Relaxed structures: HfMo2O8

In HfMo2O8, one Hf atom in 4 was replaced by Zr, Ta or Bi. All runs used one cell of 44 atoms, in which the atoms and the lattice relaxed.

HfMo2O8 (C2/c), relaxed in r2SCAN:
{"group": "C2/c", "cell": {"a": 11.453, "b": 7.881, "c": 7.443, "beta": 122.27}, "sites": [["Hf", "4e", 0, 0.0191, 0.75], ["Mo", "8f", 0.2179, 0.278, 0.2577], ["O", "8f", 0.093, 0.1127, 0.0799], ["O", "8f", 0.1334, 0.463, 0.1639], ["O", "8f", 0.1451, 0.2034, 0.7872], ["O", "8f", 0.1534, 0.1642, 0.4382]]}

HfMo2O8 (C2/c), relaxed in PBEsol:
{"group": "C2/c", "cell": {"a": 11.456, "b": 7.83, "c": 7.414, "beta": 122.1}, "sites": [["Hf", "4e", 0, 0.0188, 0.75], ["Mo", "8f", 0.2189, 0.2773, 0.258], ["O", "8f", 0.0919, 0.113, 0.0795], ["O", "8f", 0.136, 0.465, 0.1638], ["O", "8f", 0.144, 0.2045, 0.7872], ["O", "8f", 0.1536, 0.1645, 0.4386]]}

HfMo2O8 (C2/c), relaxed in HISS:
{"group": "C2/c", "cell": {"a": 11.337, "b": 7.936, "c": 7.416, "beta": 122.31}, "sites": [["Hf", "4e", 0, 0.0198, 0.75], ["Mo", "8f", 0.2155, 0.2782, 0.2582], ["O", "8f", 0.0941, 0.1134, 0.08], ["O", "8f", 0.1287, 0.4566, 0.168], ["O", "8f", 0.1479, 0.2006, 0.7856], ["O", "8f", 0.155, 0.1624, 0.4383]]}

Zr substituting for Hf in HfMo2O8 (C2/c), 1 in 4, relaxed in r2SCAN:
{"group": "C2", "cell": {"a": 13.079, "b": 7.891, "c": 11.459, "beta": 105.52}, "sites": [["Hf", "2a", 0, 0.1441, 0], ["Hf", "4c", 0.2498, 0.1059, 0.2497], ["Mo", "4c", 0.0037, 0.3467, 0.2858], ["Mo", "4c", 0.004, 0.847, 0.7867], ["Mo", "4c", 0.2458, 0.403, 0.4638], ["Mo", "4c", 0.2462, 0.903, 0.9638], ["O", "4c", 0.0186, 0.3279, 0.8736], ["O", "4c", 0.019, 0.83, 0.3727], ["O", "4c", 0.0429, 0.6621, 0.1758], ["O", "4c", 0.0433, 0.1624, 0.6764], ["O", "4c", 0.085, 0.0121, 0.1776], ["O", "4c", 0.0854, 0.512, 0.6793], ["O", "4c", 0.094, 0.4595, 0.4405], ["O", "4c", 0.0941, 0.961, 0.9407], ["O", "4c", 0.1558, 0.2891, 0.3089], ["O", "4c", 0.1559, 0.7891, 0.8095], ["O", "4c", 0.165, 0.2377, 0.0719], ["O", "4c", 0.1656, 0.7378, 0.5724], ["O", "4c", 0.2071, 0.5876, 0.074], ["O", "4c", 0.2077, 0.0876, 0.5745], ["O", "4c", 0.2315, 0.9223, 0.3768], ["O", "4c", 0.2317, 0.4218, 0.8769], ["Zr", "2b", 0, 0.6448, 0.5]]}

Zr substituting for Hf in HfMo2O8 (C2/c), 1 in 4, relaxed in PBEsol:
{"group": "C2", "cell": {"a": 13.071, "b": 7.839, "c": 11.46, "beta": 105.87}, "sites": [["Hf", "2a", 0, 0.1438, 0], ["Hf", "4c", 0.2499, 0.1063, 0.2498], ["Mo", "4c", 0.0039, 0.3476, 0.2851], ["Mo", "4c", 0.0041, 0.8476, 0.7857], ["Mo", "4c", 0.2457, 0.4022, 0.4647], ["Mo", "4c", 0.246, 0.9023, 0.9647], ["O", "4c", 0.0186, 0.329, 0.8746], ["O", "4c", 0.019, 0.8309, 0.374], ["O", "4c", 0.043, 0.66, 0.1786], ["O", "4c", 0.0433, 0.1603, 0.6789], ["O", "4c", 0.0852, 0.0118, 0.1769], ["O", "4c", 0.0855, 0.5118, 0.6782], ["O", "4c", 0.0943, 0.4595, 0.4405], ["O", "4c", 0.0944, 0.9608, 0.9406], ["O", "4c", 0.1556, 0.2892, 0.3091], ["O", "4c", 0.1557, 0.7893, 0.8095], ["O", "4c", 0.1648, 0.238, 0.0727], ["O", "4c", 0.1653, 0.738, 0.5732], ["O", "4c", 0.207, 0.5897, 0.0713], ["O", "4c", 0.2075, 0.0897, 0.5717], ["O", "4c", 0.2315, 0.921, 0.3756], ["O", "4c", 0.2316, 0.4207, 0.8757], ["Zr", "2b", 0, 0.6444, 0.5]]}

Zr substituting for Hf in HfMo2O8 (C2/c), 1 in 4, relaxed in HISS:
{"group": "C2", "cell": {"a": 13.003, "b": 7.943, "c": 11.339, "beta": 105.19}, "sites": [["Hf", "2a", 0, 0.1448, 0], ["Hf", "4c", 0.2499, 0.1052, 0.2498], ["Mo", "4c", 0.0041, 0.3467, 0.2886], ["Mo", "4c", 0.0042, 0.8467, 0.7891], ["Mo", "4c", 0.2457, 0.4033, 0.4611], ["Mo", "4c", 0.2459, 0.9032, 0.9612], ["O", "4c", 0.0178, 0.325, 0.8698], ["O", "4c", 0.018, 0.8264, 0.3693], ["O", "4c", 0.0409, 0.6684, 0.1692], ["O", "4c", 0.041, 0.1686, 0.6694], ["O", "4c", 0.085, 0.0113, 0.1789], ["O", "4c", 0.0852, 0.5112, 0.6799], ["O", "4c", 0.0941, 0.4622, 0.4389], ["O", "4c", 0.0942, 0.9629, 0.9391], ["O", "4c", 0.1558, 0.2872, 0.3107], ["O", "4c", 0.1558, 0.7871, 0.8111], ["O", "4c", 0.165, 0.2385, 0.0708], ["O", "4c", 0.1653, 0.7386, 0.5711], ["O", "4c", 0.2091, 0.5814, 0.0807], ["O", "4c", 0.2094, 0.0814, 0.581], ["O", "4c", 0.2323, 0.925, 0.3804], ["O", "4c", 0.2324, 0.4247, 0.8804], ["Zr", "2b", 0, 0.6451, 0.5]]}

Ta substituting for Hf in HfMo2O8 (C2/c), 1 in 4, spin-polarized, relaxed in r2SCAN:
{"group": "C2", "cell": {"a": 13.036, "b": 7.817, "c": 11.449, "beta": 105.75}, "sites": [["Hf", "2a", 0, 0.1438, 0], ["Hf", "4c", 0.2484, 0.1073, 0.2492], ["Mo", "4c", 0.0029, 0.3451, 0.2883], ["Mo", "4c", 0.0045, 0.8459, 0.7871], ["Mo", "4c", 0.2464, 0.9041, 0.9644], ["Mo", "4c", 0.2472, 0.4033, 0.4661], ["O", "4c", 0.0164, 0.8129, 0.3789], ["O", "4c", 0.0202, 0.3289, 0.8711], ["O", "4c", 0.0418, 0.1563, 0.6741], ["O", "4c", 0.046, 0.6622, 0.1773], ["O", "4c", 0.0852, 0.0178, 0.1787], ["O", "4c", 0.0862, 0.5108, 0.675], ["O", "4c", 0.0923, 0.4653, 0.4446], ["O", "4c", 0.093, 0.9554, 0.9423], ["O", "4c", 0.1558, 0.2931, 0.3126], ["O", "4c", 0.1577, 0.7933, 0.8069], ["O", "4c", 0.1632, 0.2403, 0.0715], ["O", "4c", 0.1634, 0.7353, 0.5708], ["O", "4c", 0.2057, 0.0904, 0.5699], ["O", "4c", 0.2088, 0.5929, 0.0725], ["O", "4c", 0.2293, 0.9193, 0.3747], ["O", "4c", 0.2308, 0.4234, 0.8758], ["Ta", "2b", 0, 0.6497, 0.5]]}

Ta substituting for Hf in HfMo2O8 (C2/c), 1 in 4, spin-polarized, relaxed in PBEsol:
{"group": "C2", "cell": {"a": 13.029, "b": 7.753, "c": 11.459, "beta": 106.29}, "sites": [["Hf", "2a", 0, 0.1452, 0], ["Hf", "4c", 0.2498, 0.107, 0.2499], ["Mo", "4c", 0.0039, 0.8507, 0.7835], ["Mo", "4c", 0.004, 0.3445, 0.2872], ["Mo", "4c", 0.2463, 0.9043, 0.965], ["Mo", "4c", 0.2483, 0.4011, 0.4673], ["O", "4c", 0.0175, 0.8149, 0.3798], ["O", "4c", 0.0192, 0.3326, 0.8728], ["O", "4c", 0.0414, 0.1512, 0.6794], ["O", "4c", 0.0443, 0.6635, 0.1799], ["O", "4c", 0.085, 0.5108, 0.6729], ["O", "4c", 0.0852, 0.0177, 0.1773], ["O", "4c", 0.0929, 0.4616, 0.445], ["O", "4c", 0.0933, 0.9579, 0.941], ["O", "4c", 0.1563, 0.7949, 0.8065], ["O", "4c", 0.1566, 0.2926, 0.3124], ["O", "4c", 0.1612, 0.7331, 0.5711], ["O", "4c", 0.1637, 0.2403, 0.0728], ["O", "4c", 0.2048, 0.0918, 0.5668], ["O", "4c", 0.2074, 0.5955, 0.0694], ["O", "4c", 0.2286, 0.9179, 0.3724], ["O", "4c", 0.23, 0.4223, 0.8744], ["Ta", "2b", 0, 0.6425, 0.5]]}

Bi substituting for Hf in HfMo2O8 (C2/c), 1 in 4, spin-polarized, relaxed in r2SCAN:
{"group": "C2", "cell": {"a": 13.137, "b": 7.966, "c": 11.524, "beta": 105.19}, "sites": [["Bi", "2b", 0, 0.651, 0.5], ["Hf", "2a", 0, 0.1421, 0], ["Hf", "4c", 0.2484, 0.1043, 0.2475], ["Mo", "4c", 0.0008, 0.3448, 0.2799], ["Mo", "4c", 0.0053, 0.85, 0.7881], ["Mo", "4c", 0.2423, 0.4031, 0.4611], ["Mo", "4c", 0.2461, 0.9014, 0.9623], ["O", "4c", 0.0182, 0.3287, 0.8781], ["O", "4c", 0.0191, 0.8503, 0.3706], ["O", "4c", 0.0432, 0.6643, 0.1811], ["O", "4c", 0.0495, 0.163, 0.6862], ["O", "4c", 0.0847, 0.0115, 0.1755], ["O", "4c", 0.0891, 0.5077, 0.6893], ["O", "4c", 0.0911, 0.4499, 0.4368], ["O", "4c", 0.0945, 0.9625, 0.9397], ["O", "4c", 0.1531, 0.2863, 0.3068], ["O", "4c", 0.1562, 0.7877, 0.8102], ["O", "4c", 0.1659, 0.2351, 0.0716], ["O", "4c", 0.1714, 0.7378, 0.5766], ["O", "4c", 0.2061, 0.5828, 0.0759], ["O", "4c", 0.2133, 0.0845, 0.5816], ["O", "4c", 0.2332, 0.9266, 0.3801], ["O", "4c", 0.2343, 0.4211, 0.8799]]}

Bi substituting for Hf in HfMo2O8 (C2/c), 1 in 4, spin-polarized, relaxed in PBEsol:
{"group": "C2", "cell": {"a": 13.138, "b": 7.922, "c": 11.528, "beta": 105.51}, "sites": [["Bi", "2b", 0, 0.6505, 0.5], ["Hf", "2a", 0, 0.1416, 0], ["Hf", "4c", 0.2483, 0.1044, 0.2474], ["Mo", "4c", 0.0009, 0.3452, 0.2788], ["Mo", "4c", 0.0056, 0.8509, 0.7872], ["Mo", "4c", 0.242, 0.4026, 0.4613], ["Mo", "4c", 0.2459, 0.9011, 0.9627], ["O", "4c", 0.018, 0.3301, 0.8795], ["O", "4c", 0.0194, 0.8528, 0.3717], ["O", "4c", 0.0429, 0.6623, 0.1841], ["O", "4c", 0.0497, 0.1607, 0.6896], ["O", "4c", 0.085, 0.0107, 0.1745], ["O", "4c", 0.0897, 0.5069, 0.6891], ["O", "4c", 0.0911, 0.4483, 0.4363], ["O", "4c", 0.0949, 0.9628, 0.9395], ["O", "4c", 0.1527, 0.2864, 0.3064], ["O", "4c", 0.156, 0.7879, 0.8101], ["O", "4c", 0.1657, 0.2353, 0.0723], ["O", "4c", 0.1717, 0.7379, 0.5779], ["O", "4c", 0.2061, 0.5847, 0.0742], ["O", "4c", 0.2137, 0.0864, 0.5803], ["O", "4c", 0.2332, 0.9262, 0.3796], ["O", "4c", 0.2343, 0.4205, 0.8793]]}

Bi substituting for Hf in HfMo2O8 (C2/c), 1 in 4, spin-polarized, relaxed in HISS:
{"group": "C2", "cell": {"a": 13.043, "b": 8.009, "c": 11.406, "beta": 104.8}, "sites": [["Bi", "2b", 0, 0.6523, 0.5], ["Hf", "2a", 0, 0.1432, 0], ["Hf", "4c", 0.2484, 0.1041, 0.2479], ["Mo", "4c", 0.0012, 0.3447, 0.2836], ["Mo", "4c", 0.0053, 0.8489, 0.791], ["Mo", "4c", 0.2424, 0.4043, 0.4584], ["Mo", "4c", 0.2458, 0.9011, 0.9603], ["O", "4c", 0.018, 0.3243, 0.8736], ["O", "4c", 0.018, 0.8417, 0.3671], ["O", "4c", 0.0413, 0.6703, 0.1722], ["O", "4c", 0.0459, 0.1688, 0.6763], ["O", "4c", 0.0847, 0.0109, 0.1773], ["O", "4c", 0.0891, 0.5067, 0.6897], ["O", "4c", 0.0913, 0.4576, 0.4348], ["O", "4c", 0.0943, 0.9632, 0.9386], ["O", "4c", 0.1533, 0.2852, 0.3094], ["O", "4c", 0.1561, 0.7859, 0.8118], ["O", "4c", 0.1658, 0.236, 0.0708], ["O", "4c", 0.1703, 0.7394, 0.5751], ["O", "4c", 0.2084, 0.5769, 0.0817], ["O", "4c", 0.2139, 0.0794, 0.5871], ["O", "4c", 0.234, 0.9294, 0.3839], ["O", "4c", 0.2351, 0.4236, 0.883]]}
